Relaxed structures: AgIn2Sn

In AgIn2Sn, every Sn atom was replaced by Au or Bi. Each began in the structure of AgIn2Sn, and the atoms and the lattice relaxed within its symmetry.

AgIn2Bi (Cmmm), held on the lattice of AgIn2Sn, relaxed in LDA (VASP):
{"group": "Cmmm", "cell": {"a": 3.191, "b": 5.477, "c": 10.317}, "sites": [["Ag", "2d", 0, 0, 0.5], ["Bi", "2a", 0, 0, 0], ["In", "4l", 0, 0.5, 0.2764]]}
